Relaxed structures: Sr3Al2Sn2

Biaxial strain was applied to Sr3Al2Sn2 in the (001) plane. Positive strain is tensile. The atoms and the rest of the lattice relaxed, so that the only stress is the imposed one.

Sr3Al2Sn2 (Immm), relaxed in PBEsol (VASP):
{"group": "Immm", "cell": {"a": 4.461, "b": 4.887, "c": 19.821}, "sites": [["Al", "4i", 0, 0, 0.4364], ["Sn", "4j", 0, 0.5, 0.1414], ["Sr", "2a", 0, 0, 0], ["Sr", "4j", 0, 0.5, 0.3169]]}

Sr3Al2Sn2 (Immm), +1.5% biaxial strain in the (001) plane, relaxed in PBEsol (VASP):
{"group": "Immm", "cell": {"a": 4.528, "b": 4.96, "c": 19.681}, "sites": [["Al", "4i", 0, 0, 0.436], ["Sn", "4j", 0, 0.5, 0.1414], ["Sr", "2a", 0, 0, 0], ["Sr", "4j", 0, 0.5, 0.3174]]}

Sr3Al2Sn2 (Immm), +3% biaxial strain in the (001) plane, relaxed in PBEsol (VASP):
{"group": "Immm", "cell": {"a": 4.595, "b": 5.034, "c": 19.539}, "sites": [["Al", "4i", 0, 0, 0.4357], ["Sn", "4j", 0, 0.5, 0.1414], ["Sr", "2a", 0, 0, 0], ["Sr", "4j", 0, 0.5, 0.3179]]}

Sr3Al2Sn2 (Immm), +4.5% biaxial strain in the (001) plane, relaxed in PBEsol (VASP):
{"group": "Immm", "cell": {"a": 4.662, "b": 5.107, "c": 19.396}, "sites": [["Al", "4i", 0, 0, 0.4353], ["Sn", "4j", 0, 0.5, 0.1413], ["Sr", "2a", 0, 0, 0], ["Sr", "4j", 0, 0.5, 0.3184]]}

Sr3Al2Sn2 (Immm), +4.5% biaxial strain in the (001) plane, other dimensions held, relaxed in PBEsol (VASP):
{"group": "Immm", "cell": {"a": 4.662, "b": 5.107, "c": 19.822}, "sites": [["Al", "4i", 0, 0, 0.4359], ["Sn", "4j", 0, 0.5, 0.1407], ["Sr", "2a", 0, 0, 0], ["Sr", "4j", 0, 0.5, 0.3185]]}
